Relaxed structures: Bi

Films of Bi were cut with (11-20) or (10-11) faces. Each has the bulk's composition, and bare surfaces. The in-plane lattice was held at the bulk's, and all atoms relaxed.

The (10-11) surface of Bi (R-3m), 7.6 Å film, relaxed in PBE:
4
Lattice="4.5826 0 0 -2.2913 4.2655 0 0 0 18.5433" pbc="T T F"
Bi 0 0.167 6.509
Bi 2.291 1.622 8.057
Bi 0 3.18 10.486
Bi 0 0.37 12.034
